Orthorhombic Fe4Co5Pd from first principles

This crystal was built from Fe4Co5Pt (Cmmm; itself made from CoFe by substitution) by replacing Pt by Pd.

How was it computed?
We optimised the atoms and lattice with plane-wave PBEsol in GPAW, keeping the symmetry. We then ran LDA (Quantum ESPRESSO) on the result. For comparison we relaxed it with the machine-learned potential SevenNet-0.

Computing times, on virtual CPUs of a shared server
Method | k-points | One run
PBEsol (GPAW) | 13×13×2 | 6.2 min on 8 CPUs
LDA (Quantum ESPRESSO) | 13×13×2 | not given
SevenNet-0 | n/a | under 1 s on 1 CPU
One run is the wall time to compute the 10-atom cell from scratch, at fixed geometry with those k-points, plus any analysis of its bands, orbitals and charges, which differs between methods.

A machine-learned potential finds that this structure, once disturbed, distorts and gains at least 9 meV per atom. The density of states is a broadened average over interpolated bands, and can be 20% or more from the value at the Fermi level itself. The spins were started parallel, and another order may lie lower.

Where are the atoms?
{"space_group": "Cmmm (No. 65)", "abc_angstrom": [2.823, 4.068, 19.961], "angles": [90, 90, 90], "sites": [["Fe", "4l", 0, 0.5, 0.2948], ["Fe", "4l", 0, 0.5, 0.0982], ["Co", "4k", 0, 0, 0.3911], ["Co", "4k", 0, 0, 0.1964], ["Co", "2a", 0, 0, 0], ["Pd", "2c", 0, 0.5, 0.5]]}

What is known of its stability?
At 0 K, SevenNet-0 finds it unstable, with imaginary vibration at the zone centre (down to 72i cm⁻¹). In PBEsol it is unstable against its elements.

What does the calculation predict?
Formation energy (eV/atom): PBEsol gives 0.066, SevenNet-0 gives 0.026
Spin moment per atom (μB): PBEsol gives 1.94, LDA gives 1.46
Volume per atom (Å³): PBEsol gives 11.46, SevenNet-0 gives 11.86
Density of states at E_F (states/eV per atom): PBEsol gives 0.94, LDA gives 1.38

It has no band gap in PBEsol, and the states at the Fermi level are mainly Co d and Fe d.